Relaxed structures: Fe7Co

A uniaxial stress strained Fe7Co along [001]. Positive strain is tensile. Indices refer to the conventional cell of the ordered crystal (C2/m). On the cubic axes of the simpler crystal in which Fe and Co aren't told apart, [001] is of the type <111>. The atoms and the rest of the lattice relaxed, so that the only stress is the imposed one.

Fe7Co (C2/m), -1.5% uniaxial strain along [001], spin-polarized, relaxed in PBE (VASP):
{"group": "C2/m", "cell": {"a": 4.926, "b": 16.147, "c": 2.425, "beta": 109.2}, "sites": [["Co", "2a", 0, 0, 0], ["Fe", "2b", 0, 0.5, 0], ["Fe", "4g", 0, 0.2497, 0], ["Fe", "8j", 0.2495, 0.3755, 0.5017]]}

Fe7Co (C2/m), +1.5% uniaxial strain along [001], spin-polarized, relaxed in PBE (VASP):
{"group": "C2/m", "cell": {"a": 4.909, "b": 16.03, "c": 2.499, "beta": 109.85}, "sites": [["Co", "2a", 0, 0, 0], ["Fe", "2b", 0, 0.5, 0], ["Fe", "4g", 0, 0.2497, 0], ["Fe", "8j", 0.2495, 0.3755, 0.5021]]}

Fe7Co (C2/m), +3% uniaxial strain along [001], spin-polarized, relaxed in PBE (VASP):
{"group": "C2/m", "cell": {"a": 4.901, "b": 15.965, "c": 2.536, "beta": 110.19}, "sites": [["Co", "2a", 0, 0, 0], ["Fe", "2b", 0, 0.5, 0], ["Fe", "4g", 0, 0.2498, 0], ["Fe", "8j", 0.2496, 0.3754, 0.5023]]}

Fe7Co (C2/m), +3% uniaxial strain along [001], other dimensions held, spin-polarized, relaxed in PBE (VASP):
{"group": "C2/m", "cell": {"a": 4.934, "b": 16.091, "c": 2.536, "beta": 110.06}, "sites": [["Co", "2a", 0, 0, 0], ["Fe", "2b", 0, 0.5, 0], ["Fe", "4g", 0, 0.2497, 0], ["Fe", "8j", 0.2496, 0.3755, 0.5025]]}
